Relaxed structures: Sn2Ge3SeTe4

One point defect at a time was put into Sn2Ge3SeTe4: Te-on-Ge antisite (site 2 of 3); Te vacancy (site 2 of 4); Ge-on-Te antisite (site 4 of 4). The perfect cell has 30 atoms. Its lattice was held, and the atoms relaxed.

A neutral Te-on-Ge antisite (site 2 of 3) in Sn2Ge3SeTe4 (Cm), 30-atom cell, relaxed in r2SCAN+rVV10:
30
Lattice="0 7.3317 0 6.3494 3.6658 0 -2.1165 -1.2219 -18.1568" pbc="T T T"
Ge -0.111 2.379 -18.105
Ge 4.141 2.421 -18.063
Ge 2.061 6.031 -18.064
Te 1.933 3.559 -16.681
Te -0.091 -0.046 -16.59
Te 4.148 7.273 -16.588
Ge 2.126 1.283 -14.47
Te 4.19 4.841 -14.509
Ge 0.074 4.857 -14.471
Te 2.065 6.197 -12.977
Te 4.282 9.682 -12.981
Te 0.314 2.627 -12.777
Ge 2.147 3.68 -11.008
Ge 0.083 0.076 -10.885
Ge 4.346 7.355 -10.881
Te 0.09 4.953 -9.479
Te 2.215 8.597 -9.481
Te 4.389 4.978 -9.408
Sn 0.007 2.45 -7.223
Sn 4.245 2.483 -7.21
Sn 2.155 6.104 -7.21
Se 2.165 3.698 -5.756
Se 0.024 7.33 -5.771
Se 4.239 7.362 -5.77
Sn 2.041 1.191 -3.658
Sn -0.066 4.84 -3.657
Sn 4.158 4.846 -3.669
Te 4.163 9.727 -1.95
Te -0.099 2.391 -1.92
Te 2.036 6.08 -1.949

A neutral Te-on-Ge antisite (site 2 of 3) in Sn2Ge3SeTe4 (Cm), 30-atom cell, relaxed in rVV10:
30
Lattice="0.0003 7.5044 0 6.4988 3.7525 0 -2.1665 -1.2507 -18.5911" pbc="T T T"
Ge -0.107 2.439 -18.559
Ge 4.242 2.485 -18.509
Ge 2.111 6.179 -18.51
Te 1.986 3.647 -17.104
Te -0.09 -0.038 -17.003
Te 4.255 7.444 -17.001
Te 4.3 4.975 -14.886
Ge 2.184 1.33 -14.828
Ge 0.085 4.973 -14.828
Te 2.151 6.336 -13.328
Te 4.396 9.947 -13.329
Te 0.33 2.691 -13.089
Ge 2.182 3.76 -11.231
Ge 0.071 0.081 -11.117
Ge 4.441 7.521 -11.116
Te 0.081 5.073 -9.685
Te 2.267 8.789 -9.686
Te 4.489 5.093 -9.627
Sn -0.008 2.496 -7.361
Sn 4.326 2.525 -7.345
Sn 2.184 6.236 -7.345
Se 2.198 3.771 -5.863
Se 0.016 7.496 -5.882
Se 4.333 7.524 -5.882
Sn 2.092 1.219 -3.756
Sn -0.065 4.955 -3.757
Sn 4.252 4.957 -3.762
Te -0.097 2.447 -1.993
Te 2.089 6.227 -2.015
Te 4.269 9.954 -2.016

A neutral Te vacancy (site 2 of 4) in Sn2Ge3SeTe4 (Cm), 30-atom cell, relaxed in r2SCAN+rVV10:
29
Lattice="0 7.3317 0 6.3494 3.6658 0 -2.1165 -1.2219 -18.1568" pbc="T T T"
Ge 0.076 2.487 -18.057
Ge 4.22 2.474 -18.067
Ge 2.136 6.082 -18.067
Te -0.081 -0.03 -16.504
Te 2.055 3.631 -16.532
Te 4.166 7.277 -16.504
Ge 4.483 5.032 -14.673
Ge 0.026 4.989 -14.519
Ge 2.219 8.523 -14.519
Te 0.032 2.462 -13.081
Te 2.064 6.137 -12.949
Te 4.231 9.715 -12.948
Ge 0.3 7.367 -11.192
Ge 4.413 7.572 -11.193
Ge 2.651 3.975 -10.11
Te 2.224 1.286 -9.573
Te 0.109 4.95 -9.575
Sn 4.047 2.705 -7.34
Sn 2.252 5.816 -7.342
Sn -0.252 2.3 -7.2
Se 1.905 3.544 -5.772
Se -0.192 0.011 -5.636
Se 4.146 7.162 -5.636
Sn 4.177 4.857 -3.779
Sn -0.121 4.87 -3.609
Sn 2.04 8.459 -3.61
Te -0.144 2.362 -1.893
Te 1.974 6.046 -1.825
Te 4.105 9.687 -1.826

A neutral Ge-on-Te antisite (site 4 of 4) in Sn2Ge3SeTe4 (Cm), 30-atom cell, relaxed in r2SCAN+rVV10:
30
Lattice="0 7.3317 0 6.3494 3.6658 0 -2.1165 -1.2219 -18.1568" pbc="T T T"
Ge -0.179 2.559 -17.796
Ge 2.319 6.226 -17.798
Ge 4.243 9.561 -17.796
Te 2.131 3.675 -16.557
Te 0.017 7.338 -16.557
Ge 4.248 7.339 -16.407
Ge -0.192 4.778 -14.604
Ge 4.216 5.054 -14.574
Ge 2.249 8.459 -14.573
Te 0.023 2.432 -13.049
Te 4.234 2.47 -13.049
Te 2.109 6.106 -13.041
Ge 4.209 7.319 -11.1
Ge -0.015 -0.009 -10.999
Ge 2.101 3.659 -10.999
Te -0.004 4.886 -9.533
Te 4.234 4.896 -9.529
Te 2.123 8.551 -9.529
Sn -0.003 2.443 -7.257
Sn 2.112 6.107 -7.258
Sn 4.231 9.774 -7.258
Se 0.004 0.013 -5.796
Se 2.13 3.662 -5.795
Se 4.236 7.333 -5.801
Sn 0.001 4.888 -3.593
Sn 4.232 4.888 -3.567
Sn 2.116 8.552 -3.567
Te 0.009 2.456 -1.88
Te 2.11 6.105 -1.877
Te 4.249 9.777 -1.881

A neutral Ge-on-Te antisite (site 4 of 4) in Sn2Ge3SeTe4 (Cm), 30-atom cell, relaxed in rVV10:
30
Lattice="0.0003 7.5044 0 6.4988 3.7525 0 -2.1665 -1.2507 -18.5911" pbc="T T T"
Ge -0.196 2.616 -18.271
Ge 2.335 6.354 -18.253
Ge 4.331 9.791 -18.27
Te -0.007 0.001 -17.009
Te 2.157 3.751 -17.009
Ge 4.323 7.506 -16.877
Ge -0.074 4.958 -14.881
Ge 4.327 5.127 -14.909
Ge 2.281 8.68 -14.919
Te 0.03 2.483 -13.38
Te 4.33 2.536 -13.378
Te 2.138 6.239 -13.373
Ge 4.349 7.508 -11.271
Ge -0.003 0.004 -11.232
Ge 2.169 3.742 -11.232
Te -0.003 5 -9.75
Te 4.335 5.012 -9.739
Te 2.178 8.751 -9.739
Sn 0.004 2.5 -7.381
Sn 4.334 2.503 -7.379
Sn 2.17 6.254 -7.373
Se 0.002 0.011 -5.904
Se 2.177 3.749 -5.904
Se 4.333 7.504 -5.913
Sn 2.16 1.248 -3.67
Sn -0.01 5 -3.697
Sn 4.327 5 -3.669
Te -0.001 2.505 -1.962
Te 2.159 6.251 -1.958
Te 4.334 10.005 -1.961
